Relaxed structures: VPt2SSe5

One point defect at a time was put into a sheet of VPt2SSe5: Pt vacancy (next to 6 Se); Se vacancy (site 5 of 5). The perfect cell has 27 atoms. Its lattice was held, and the atoms relaxed.

A sheet of VPt2SSe5, spin-polarized, relaxed in HSE06:
27
Lattice="7.8373 7.0697 0 -9.9376 3.5565 0 0 0 16.0796" pbc="T T F"
Se -1.267 1.59 6.413
Se -1.967 5.132 6.413
Se -2.667 8.674 6.413
Se -4.528 2.785 6.816
Se -8.002 3.939 6.816
Se 1.236 3.925 6.816
Se -5.228 6.327 6.816
Se 4.009 6.313 6.816
Se 0.536 7.467 6.816
V -1.043 3.474 8.037
V -1.743 7.016 8.037
V 7.494 7.002 8.037
Pt -3.114 1.225 8.114
Pt -6.618 2.372 8.13
Pt -3.815 4.767 8.114
Pt -7.319 5.914 8.13
Pt 1.919 5.9 8.13
Pt -4.515 8.309 8.114
Se 0.514 1.942 9.371
Se -0.186 5.484 9.371
Se -0.886 9.026 9.371
S -2.665 3.154 9.537
Se 3.348 4.342 9.47
Se -5.889 4.357 9.47
S -3.365 6.696 9.537
S 5.872 6.681 9.537
Se 2.648 7.884 9.47

A sheet of VPt2SSe5, spin-polarized, relaxed in PBEsol:
27
Lattice="7.8497 7.0139 0 -9.9278 3.5002 0 0 0 16.0796" pbc="T T F"
Se -1.239 1.576 6.422
Se -1.932 5.081 6.422
Se -2.625 8.585 6.422
Se -4.531 2.746 6.801
Se -8.019 3.878 6.808
Se 1.216 3.882 6.808
Se -5.223 6.251 6.801
Se 4.012 6.255 6.801
Se 0.524 7.387 6.808
V -1.056 3.433 8.048
V -1.749 6.938 8.048
V 7.486 6.942 8.048
Pt -3.085 1.211 8.12
Pt -6.614 2.334 8.125
Pt -3.777 4.716 8.12
Pt -7.306 5.839 8.125
Pt 1.929 5.844 8.125
Pt -4.47 8.221 8.12
Se 0.516 1.923 9.354
Se -0.177 5.427 9.354
Se -0.869 8.932 9.354
Se -5.863 4.304 9.465
Se 3.372 4.308 9.465
Se 2.679 7.813 9.465
S -2.663 3.115 9.559
S -3.356 6.62 9.559
S 5.879 6.624 9.559

A sheet of VPt2SSe5, spin-polarized, relaxed in r2SCAN:
27
Lattice="7.9101 7.0882 0 -10.0119 3.5459 0 0 0 16.0796" pbc="T T F"
Se -1.27 1.59 6.431
Se -1.971 5.135 6.431
Se -2.672 8.68 6.431
Se -4.575 2.779 6.795
Se -8.05 3.934 6.785
Se 1.261 3.932 6.785
Se -5.276 6.324 6.795
Se 4.036 6.322 6.795
Se 0.56 7.477 6.785
Pt -3.145 1.22 8.113
Pt -6.667 2.365 8.122
V -1.037 3.478 8.059
Pt -3.846 4.765 8.113
Pt -7.367 5.91 8.122
Pt 1.944 5.909 8.122
V -1.738 7.023 8.059
V 7.574 7.022 8.059
Pt -4.547 8.309 8.113
Se 0.54 1.948 9.378
Se -0.161 5.493 9.378
Se -0.861 9.038 9.378
S -2.697 3.15 9.545
Se -5.935 4.352 9.476
Se 3.376 4.35 9.476
S -3.398 6.695 9.545
S 5.913 6.694 9.545
Se 2.675 7.895 9.476

A neutral Pt vacancy (next to 6 Se) in a sheet of VPt2SSe5, 27-atom cell, spin-polarized, relaxed in HSE06:
26
Lattice="7.8373 7.0697 0 -9.9376 3.5565 0 0 0 16.0796" pbc="T T F"
Se 1.163 4.086 6.147
Se -2.142 5.191 6.421
Se -1.321 1.636 6.481
Se -2.692 8.621 6.519
Se 3.95 6.316 6.729
Se 0.541 7.544 6.804
Se -4.648 2.88 6.91
Se -8.087 4.209 7.32
Se -5.612 6.419 7.274
V -0.428 3.749 7.747
Pt 1.864 5.766 7.949
V -1.567 6.804 8.036
Pt -3.213 1.236 8.068
V 7.379 6.946 8.063
Pt 5.394 4.873 8.17
Pt -6.684 2.413 8.286
Pt -3.935 4.828 8.264
Se 0.846 1.849 9.097
Se 3.284 3.97 9.105
S -2.436 3.204 9.154
Se 2.556 7.736 9.395
Se -0.985 8.936 9.435
Se -0.067 5.402 9.509
S -3.329 6.806 9.526
S 5.768 6.776 9.565
Se -5.641 4.012 9.885

A neutral Pt vacancy (next to 6 Se) in a sheet of VPt2SSe5, 27-atom cell, spin-polarized, relaxed in PBEsol:
26
Lattice="7.8497 7.0139 0 -9.9278 3.5002 0 0 0 16.0796" pbc="T T F"
Se 1.183 4.048 6.16
Se -2.124 5.099 6.44
Se -2.619 8.568 6.443
Se -1.269 1.659 6.509
Se 3.979 6.201 6.753
Se -4.628 2.8 6.912
Se 0.46 7.465 6.859
Se -5.624 6.26 7.211
Se -8.059 4.162 7.274
V -0.443 3.826 7.799
Pt 1.862 5.69 7.963
V 7.381 6.892 8.028
Pt -3.15 1.17 8.078
V -1.761 6.83 8.053
Pt -4.442 8.252 8.149
Pt -6.684 2.378 8.283
Pt -3.898 4.756 8.259
Se 0.809 1.897 9.042
Se 3.291 3.914 9.094
S -2.349 3.143 9.154
Se 2.601 7.671 9.401
Se -0.995 8.9 9.431
Se -0.1 5.463 9.492
S -3.329 6.654 9.622
S 5.824 6.678 9.572
Se -5.613 3.952 9.881

A neutral Pt vacancy (next to 6 Se) in a sheet of VPt2SSe5, 27-atom cell, spin-polarized, relaxed in r2SCAN:
26
Lattice="7.9101 7.0882 0 -10.0119 3.5459 0 0 0 16.0796" pbc="T T F"
Se 1.173 4.099 6.142
Se -2.152 5.15 6.425
Se -1.328 1.63 6.486
Se -2.702 8.613 6.519
Se 3.979 6.336 6.712
Se 0.548 7.573 6.801
Se -4.694 2.87 6.899
Se -8.154 4.199 7.304
Se -5.628 6.403 7.254
V -0.449 3.798 7.734
Pt 1.888 5.776 7.945
V -1.553 6.808 8.044
Pt -3.233 1.23 8.07
V 7.445 6.954 8.069
Pt 5.445 4.882 8.165
Pt -6.736 2.419 8.294
Pt -3.961 4.821 8.266
Se 0.833 1.874 9.073
Se 3.317 3.985 9.103
S -2.44 3.198 9.171
Se 2.594 7.761 9.411
Se -0.037 5.374 9.519
S -3.336 6.806 9.523
Se -0.97 8.953 9.461
S 5.818 6.783 9.573
Se -5.682 4.017 9.899

A neutral Se vacancy (site 5 of 5) in a sheet of VPt2SSe5, 27-atom cell, spin-polarized, relaxed in HSE06:
26
Lattice="7.8373 7.0697 0 -9.9376 3.5565 0 0 0 16.0796" pbc="T T F"
Se -1.317 5.26 6.217
Se -1.308 1.611 6.408
Se -2.697 8.639 6.408
Se -4.539 2.832 6.85
Se -8.012 3.937 6.794
Se -5.22 6.281 6.85
Se 3.976 6.306 6.848
Se 1.096 3.977 6.879
Se 0.426 7.365 6.879
V -1.075 3.493 8.045
V -1.766 6.987 8.045
V 7.481 6.999 8.008
Pt -3.131 1.235 8.123
Pt -6.63 2.389 8.092
Pt -3.806 4.768 8.132
Pt -7.323 5.894 8.092
Pt -4.526 8.293 8.123
Pt 1.877 5.892 8.185
Se 0.526 1.944 9.333
Se -0.874 9.028 9.333
S -2.719 3.185 9.526
Se 3.337 4.281 9.455
Se -0.229 5.475 9.457
S -3.403 6.647 9.526
S 5.887 6.684 9.536
Se 2.615 7.937 9.455

A neutral Se vacancy (site 5 of 5) in a sheet of VPt2SSe5, 27-atom cell, spin-polarized, relaxed in PBEsol:
26
Lattice="7.8497 7.0139 0 -9.9278 3.5002 0 0 0 16.0796" pbc="T T F"
Se -1.577 5.151 6.347
Se -1.267 1.582 6.416
Se -2.648 8.569 6.416
Se -4.544 2.802 6.822
Se -8.022 3.877 6.756
Se -5.215 6.194 6.822
Se 3.977 6.248 6.844
Se 1.124 3.916 6.876
Se 0.451 7.32 6.876
V 7.473 6.94 8.035
Pt -3.1 1.223 8.119
Pt -6.616 2.391 8.086
V -1.068 3.429 8.05
Pt -3.687 4.734 8.05
Pt -7.287 5.786 8.086
V -1.762 6.936 8.05
Pt -4.48 8.204 8.119
Pt 1.896 5.837 8.192
Se 0.552 1.895 9.332
Se -0.846 8.972 9.332
Se -0.215 5.42 9.435
S -2.713 3.151 9.536
Se 3.374 4.222 9.456
S -3.388 6.568 9.536
Se 2.648 7.893 9.456
S 5.877 6.624 9.553

A neutral Se vacancy (site 5 of 5) in a sheet of VPt2SSe5, 27-atom cell, spin-polarized, relaxed in r2SCAN:
26
Lattice="7.9101 7.0882 0 -10.0119 3.5459 0 0 0 16.0796" pbc="T T F"
Se -1.487 5.231 6.301
Se -1.302 1.599 6.426
Se -2.698 8.66 6.426
Se -4.584 2.822 6.819
Se -8.059 3.932 6.761
Se -5.268 6.28 6.819
Se 4.004 6.316 6.828
Se 1.141 3.967 6.859
Se 0.462 7.399 6.859
V 7.56 7.019 8.041
Pt -3.16 1.23 8.117
Pt -6.674 2.389 8.082
V -1.057 3.485 8.062
Pt -3.792 4.775 8.069
Pt -7.365 5.885 8.082
V -1.753 7.009 8.062
Pt -4.556 8.294 8.117
Pt 1.902 5.901 8.177
Se 0.565 1.935 9.357
Se -0.843 9.06 9.357
S -2.748 3.191 9.518
Se 3.372 4.284 9.464
Se -0.201 5.485 9.466
S -3.429 6.638 9.518
S 5.919 6.695 9.545
Se 2.647 7.955 9.464
